Relaxed structures: Ir4CuAuZn6

The Cu and Au atoms of Ir4CuAuZn6 were arranged in different patterns on the sites that they share. All patterns used one cell of 24 atoms with 4 of these sites, and the atoms and the lattice relaxed.

Ir4CuAuZn6 (C2/m), C2/m order, relaxed in PBEsol:
{"group": "C2/m", "cell": {"a": 8.337, "b": 6.197, "c": 6.617, "beta": 108.32}, "sites": [["Au", "2b", 0, 0.5, 0], ["Cu", "2a", 0, 0, 0], ["Ir", "4i", 0.1686, 0, 0.6776], ["Ir", "4i", 0.1698, 0.5, 0.6769], ["Zn", "4e", 0.25, 0.25, 0], ["Zn", "8j", 0.0858, 0.2457, 0.3428]]}

Ir4CuAuZn6 (C2/m), C2/m order, relaxed in r2SCAN+SOC:
{"group": "C2/m", "cell": {"a": 8.37, "b": 6.217, "c": 6.648, "beta": 108.33}, "sites": [["Au", "2b", 0, 0.5, 0], ["Cu", "2a", 0, 0, 0], ["Ir", "4i", 0.1685, 0, 0.6784], ["Ir", "4i", 0.1703, 0.5, 0.6779], ["Zn", "4e", 0.25, 0.25, 0], ["Zn", "8j", 0.0861, 0.2461, 0.344]]}

Ir4CuAuZn6 (C2/m), Immm order, relaxed in r2SCAN:
{"group": "C2/m", "cell": {"a": 13.314, "b": 6.215, "c": 4.178, "beta": 108.26}, "sites": [["Au", "2b", 0, 0.5, 0], ["Cu", "2a", 0, 0, 0], ["Ir", "4i", 0.1604, 0.5, 0.6601], ["Ir", "4i", 0.1613, 0, 0.6609], ["Zn", "4h", 0, 0.2396, 0.5], ["Zn", "8j", 0.1724, 0.2454, 0.172]]}

Ir4CuAuZn6 (C2/m), Immm order, relaxed in PBEsol:
{"group": "C2/m", "cell": {"a": 13.244, "b": 6.191, "c": 4.166, "beta": 108.32}, "sites": [["Au", "2b", 0, 0.5, 0], ["Cu", "2a", 0, 0, 0], ["Ir", "4i", 0.1609, 0.5, 0.6607], ["Ir", "4i", 0.1624, 0, 0.6622], ["Zn", "4h", 0, 0.2392, 0.5], ["Zn", "8j", 0.1712, 0.2452, 0.171]]}

Ir4CuAuZn6 (C2/m), Immm order, relaxed in r2SCAN+SOC:
{"group": "C2/m", "cell": {"a": 13.303, "b": 6.212, "c": 4.182, "beta": 108.31}, "sites": [["Au", "2b", 0, 0.5, 0], ["Cu", "2a", 0, 0, 0], ["Ir", "4i", 0.1606, 0.5, 0.6604], ["Ir", "4i", 0.1618, 0, 0.6618], ["Zn", "4h", 0, 0.2394, 0.5], ["Zn", "8j", 0.1718, 0.2452, 0.1717]]}

Ir4CuAuZn6 (P2/m), relaxed in r2SCAN:
{"group": "P2/m", "cell": {"a": 6.654, "b": 3.111, "c": 8.35, "beta": 108.51}, "sites": [["Au", "1c", 0, 0, 0.5], ["Cu", "1a", 0, 0, 0], ["Ir", "2m", 0.3136, 0, 0.3249], ["Ir", "2m", 0.3287, 0, 0.8336], ["Zn", "2n", 0.0076, 0.5, 0.7641], ["Zn", "2n", 0.3352, 0.5, 0.083], ["Zn", "2n", 0.3534, 0.5, 0.5876]]}

Ir4CuAuZn6 (P2/m), relaxed in PBEsol:
{"group": "P2/m", "cell": {"a": 6.624, "b": 3.096, "c": 8.327, "beta": 108.56}, "sites": [["Au", "1c", 0, 0, 0.5], ["Cu", "1a", 0, 0, 0], ["Ir", "2m", 0.3144, 0, 0.3251], ["Ir", "2m", 0.3311, 0, 0.8335], ["Zn", "2n", 0.0083, 0.5, 0.764], ["Zn", "2n", 0.3325, 0.5, 0.082], ["Zn", "2n", 0.3517, 0.5, 0.5867]]}

Ir4CuAuZn6 (P2/m), relaxed in r2SCAN+SOC:
{"group": "P2/m", "cell": {"a": 6.645, "b": 3.112, "c": 8.353, "beta": 108.51}, "sites": [["Au", "1c", 0, 0, 0.5], ["Cu", "1a", 0, 0, 0], ["Ir", "2m", 0.3144, 0, 0.325], ["Ir", "2m", 0.3293, 0, 0.8336], ["Zn", "2n", 0.0075, 0.5, 0.7636], ["Zn", "2n", 0.3343, 0.5, 0.0827], ["Zn", "2n", 0.3521, 0.5, 0.5872]]}
